Relaxed structures: TaMoS4

Sheets with different numbers of (010) layers were taken from layered TaMoS4, stacked as in the bulk. Indices refer to the conventional cell of the ordered crystal (Pmmn). On the hexagonal axes of the simpler crystal in which Mo and Ta aren't told apart, (010) is of the type {0001}. Each sheet stands free in vacuum, and its atoms and in-plane lattice relaxed.

TaMoS4 (Pmmn), relaxed in r2SCAN+rVV10 (VASP):
{"group": "Pmmn", "origin": 2, "cell": {"a": 3.262, "b": 12.255, "c": 5.655}, "sites": [["Mo", "2b", 0.25, 0.75, 0.5837], ["S", "4e", 0.25, 0.1252, 0.5808], ["S", "4e", 0.25, 0.6231, 0.9117], ["Ta", "2a", 0.25, 0.25, 0.9219]]}

A sheet of TaMoS4 (Pmmn), 1 layer, relaxed in PBE+D3(BJ) (VASP):
6
Lattice="5.6269 0 0 0 3.246 0 0 0 16.1332" pbc="T T F"
S 2.362 0 6.52
S 5.129 1.623 6.501
Ta 0.447 0 8.067
Mo 3.28 1.623 8.067
S 2.362 0 9.613
S 5.129 1.623 9.632

A sheet of TaMoS4 (Pmmn), 1 layer, relaxed in r2SCAN+rVV10 (VASP):
6
Lattice="5.6623 0 0 0 3.2664 0 0 0 16.1332" pbc="T T F"
S 2.374 0 6.538
S 5.164 1.633 6.513
Ta 0.443 0 8.067
Mo 3.306 1.633 8.067
S 2.374 0 9.595
S 5.164 1.633 9.62

A sheet of TaMoS4 (Pmmn), 1 layer, relaxed in LDA (SIESTA):
6
Lattice="5.572 0 0 0 3.2139 0 0 0 16.1332" pbc="T T F"
S 2.334 0 6.527
S 5.083 1.607 6.514
Ta 0.445 0 8.067
Mo 3.247 1.607 8.067
S 2.334 0 9.606
S 5.083 1.607 9.619

A sheet of TaMoS4 (Pmmn), 2 layers, relaxed in PBE+D3(BJ) (VASP):
12
Lattice="5.6154 0 0 0 3.24 0 0 0 22.1113" pbc="T T F"
S 2.356 0 6.516
S 5.114 1.62 6.492
Ta 0.443 0 8.064
Mo 3.271 1.62 8.068
S 2.355 0 9.608
S 5.116 1.62 9.625
S 0.5 0 12.486
S 3.261 1.62 12.503
Mo 2.344 0 14.043
Ta 5.172 1.62 14.048
S 0.502 0 15.619
S 3.26 1.62 15.595

A sheet of TaMoS4 (Pmmn), 2 layers, relaxed in r2SCAN+rVV10 (VASP):
12
Lattice="5.6586 0 0 0 3.2641 0 0 0 22.1113" pbc="T T F"
S 5.155 1.632 6.427
S 2.369 0 6.455
Ta 0.439 0 7.983
Mo 3.3 1.632 7.988
S 2.368 0 9.514
S 5.158 1.632 9.536
S 0.501 0 12.575
S 3.29 1.632 12.597
Mo 2.358 0 14.124
Ta 5.22 1.632 14.128
S 0.503 0 15.684
S 3.289 1.632 15.656

A sheet of TaMoS4 (Pmmn), 2 layers, relaxed in LDA (SIESTA):
12
Lattice="5.5648 0 0 0 3.21 0 0 0 22.1113" pbc="T T F"
S 2.327 0 6.579
S 5.067 1.605 6.559
Ta 0.438 0 8.116
Mo 3.238 1.605 8.124
S 2.325 0 9.66
S 5.072 1.605 9.67
S 0.493 0 12.441
S 3.24 1.605 12.451
Mo 2.327 0 13.987
Ta 5.127 1.605 13.995
S 3.238 1.605 15.533
S 0.497 0 15.552
